Relaxed structures: TiNbCo6

Shear strain was applied to TiNbCo6 between [0001] and [1-100]. The strain is the decrease of the right angle between them, in hundredths of a radian. Only the atoms relaxed in the strained cells.

TiNbCo6 (P-6m2), spin-polarized, relaxed in PBEsol (VASP):
{"group": "P-6m2", "cell": {"a": 5.058, "c": 4.064}, "sites": [["Co", "3j", 0.1575, 0.3151, 0], ["Co", "3k", 0.3194, 0.1597, 0.5], ["Nb", "1d", "1/3", "2/3", 0.5], ["Ti", "1e", "2/3", "1/3", 0]]}

TiNbCo6 (P-6m2), +0.75% shear strain between [0001] and [1-100], spin-polarized, relaxed in PBEsol (VASP):
{"group": "Cm", "cell": {"a": 8.761, "b": 5.058, "c": 4.064, "beta": 90.43}, "sites": [["Co", "2a", 0.1597, 0, 0.5003], ["Co", "2a", 0.3425, 0.5, 0], ["Co", "4b", 0.0788, 0.2363, 0], ["Co", "4b", 0.4202, 0.2605, 0.4999], ["Nb", "2a", 0.1667, 0.5, 0.5], ["Ti", "2a", 0.3333, 0, 0]]}

TiNbCo6 (P-6m2), +1.5% shear strain between [0001] and [1-100], spin-polarized, relaxed in PBEsol (VASP):
{"group": "Cm", "cell": {"a": 8.761, "b": 5.058, "c": 4.064, "beta": 90.86}, "sites": [["Co", "2a", 0.1596, 0, 0.5005], ["Co", "2a", 0.3425, 0.5, 0], ["Co", "4b", 0.0788, 0.2363, 0], ["Co", "4b", 0.4201, 0.2605, 0.4997], ["Nb", "2a", 0.1666, 0.5, 0.5], ["Ti", "2a", 0.3334, 0, 0]]}

TiNbCo6 (P-6m2), +2.25% shear strain between [0001] and [1-100], spin-polarized, relaxed in PBEsol (VASP):
{"group": "Cm", "cell": {"a": 8.761, "b": 5.058, "c": 4.064, "beta": 91.29}, "sites": [["Co", "2a", 0.1596, 0, 0.5008], ["Co", "2a", 0.3426, 0.5, 0], ["Co", "4b", 0.0789, 0.2363, 0], ["Co", "4b", 0.42, 0.2604, 0.4996], ["Nb", "2a", 0.1666, 0.5, 0.5], ["Ti", "2a", 0.3334, 0, 0]]}
